Monoclinic Ag2GaBTe2Se2 from first principles

This crystal was modelled from Ag2GaBSe4 (I-4) by replacing 50% of the Se by Te in an ordered pattern.

We optimised the atoms and lattice with plane-wave PBEsol in our DFT code, keeping the symmetry. We then ran the hybrid HSE06 (VASP) on the result. For comparison we relaxed it with the machine-learned potential PET-OMAD-S+D3(BJ) and r2SCAN (our DFT code).

Computing times, on virtual CPUs of a shared Intel Xeon server
Method | k-points | One run
PBEsol (our DFT code) | 6×6×6 | 2.7 min on 2 CPUs
r2SCAN (our DFT code) | 6×6×6 | 2.8 min on 2 CPUs
HSE06 (VASP) | 3×3×3 | not given
HSE12s (our DFT code) | 3×3×3 | 3.9 min on 1 CPU
PET-OMAD-S+D3(BJ) | n/a | under 1 s on 1 CPU
One run is the wall time to compute the 8-atom cell from scratch, at fixed geometry with those k-points, plus any analysis of its bands, orbitals and charges, which differs between methods.

Spin-orbit coupling is left out of the properties listed below, though the crystal holds Te.

data_Ag2GaBTe2Se2
_symmetry_space_group_name_H-M 'C2'
_symmetry_Int_Tables_number 5
_cell_length_a 8.442
_cell_length_b 10.729
_cell_length_c 5.83
_cell_angle_alpha 90
_cell_angle_beta 133.54
_cell_angle_gamma 90
loop_
_atom_site_label
_atom_site_fract_x
_atom_site_fract_y
_atom_site_fract_z
B1 0 0.2601 0.5
Ga1 0 0.4955 0
Te1 0.2211 0.1371 0.5035
Se1 0.3077 0.864 0.0877
Ag1 0 0.9803 0
Ag2 0 0.7619 0.5

Ga has 2 Se at 2.46 and 2 Te at 2.62 Å; Ag has 2 Se at 2.60 to 2.72 and 2 Te at 2.72 Å; B has 2 Se at 2.07 and 2 Te at 2.27 Å.

At 0 K, PBEsol finds a vibration that is very soft or unstable. Its PBEsol energy of mixing from Ag2GaBSe4 and Ag2GaBTe4 in the I-4 structure is +12 meV/atom.

Method | Band gap (eV) | Formation energy (eV/atom) | Volume per atom (Å³) | Harmonic-mean electron mass (m_e)
PBEsol | 0.76 | −0.113 | 23.92 | n/a
HSE06 | 1.75 | n/a | n/a | n/a
PET-OMAD-S+D3(BJ) | n/a | −0.046 | 23.12 | n/a
r2SCAN | 1.21 | −0.205 | 24.64 | 0.122

In PBEsol the gap is direct; the valence edge is mainly Se p and Te p.